Relaxed structures: In3Ga3Se4Te2

In a sheet of In3Ga3Se4Te2, every In atom was replaced by Au or Tl. Each began in the structure of In3Ga3Se4Te2, and the atoms and the in-plane lattice relaxed within its symmetry.

A sheet of In3Ga3Se4Te2, relaxed in PBE (GPAW):
12
Lattice="10.6998 -0.0022 0 -0.7664 3.9789 0 0 0 18.372" pbc="T T F"
Se 8.985 1.731 6.487
Te 2.42 0.466 6.565
Se 5.362 3.096 6.743
Ga 6.879 1.325 7.774
In 9.785 3.948 7.774
Ga 3.168 2.674 7.923
In 6.877 1.325 10.416
Ga 3.153 2.671 10.417
In 9.821 3.955 10.571
Se 5.289 3.082 11.645
Te 2.422 0.467 11.768
Se 9.076 1.748 11.873

A sheet of Au3Ga3Se4Te2, unstable to distortion according to a learned potential, relaxed in PBE (GPAW):
12
Lattice="10.6734 0.0363 0 -0.7502 3.8949 0 0 0 18.1854" pbc="T T F"
Se 9.235 1.779 6.099
Te 2.954 0.569 6.593
Au 0.354 0.068 6.704
Se 5.751 3.128 7.192
Ga 7.482 1.441 7.763
Ga 3.392 2.673 8.183
Se 8.409 1.62 10.033
Au 9.649 3.878 10.337
Ga 2.955 2.589 10.633
Au 6.365 1.226 11.396
Te 1.912 0.368 11.696
Se 4.771 2.939 12.289

A sheet of Tl3Ga3Se4Te2, relaxed in PBE (GPAW):
12
Lattice="10.893 0.0073 0 -0.7767 4.0324 0 0 0 18.4289" pbc="T T F"
Se 9.126 1.758 6.46
Te 2.503 0.482 6.635
Se 5.419 3.135 6.744
Ga 7.005 1.349 7.618
Tl 9.957 4.009 7.894
Ga 3.218 2.711 7.982
Tl 6.97 1.343 10.288
Ga 3.275 2.722 10.476
Tl 10.027 4.022 10.783
Se 5.387 3.129 11.681
Te 2.558 0.493 11.821
Se 9.139 1.76 11.989

A sheet of Au3Ga3Se4Te2, held on the lattice of In3Ga3Se4Te2, relaxed in PBE (GPAW):
12
Lattice="10.6989 -0.0029 0 -0.7666 3.9799 0 0 0 18.372" pbc="T T F"
Se 9.321 1.795 6.297
Te 2.986 0.575 6.669
Au 0.381 0.073 6.883
Se 5.811 3.183 7.298
Ga 7.511 1.447 7.897
Ga 3.428 2.724 8.214
Se 8.394 1.617 10.184
Au 9.597 3.912 10.376
Ga 2.926 2.627 10.657
Au 6.311 1.216 11.496
Te 1.901 0.366 11.665
Se 4.732 2.975 12.32
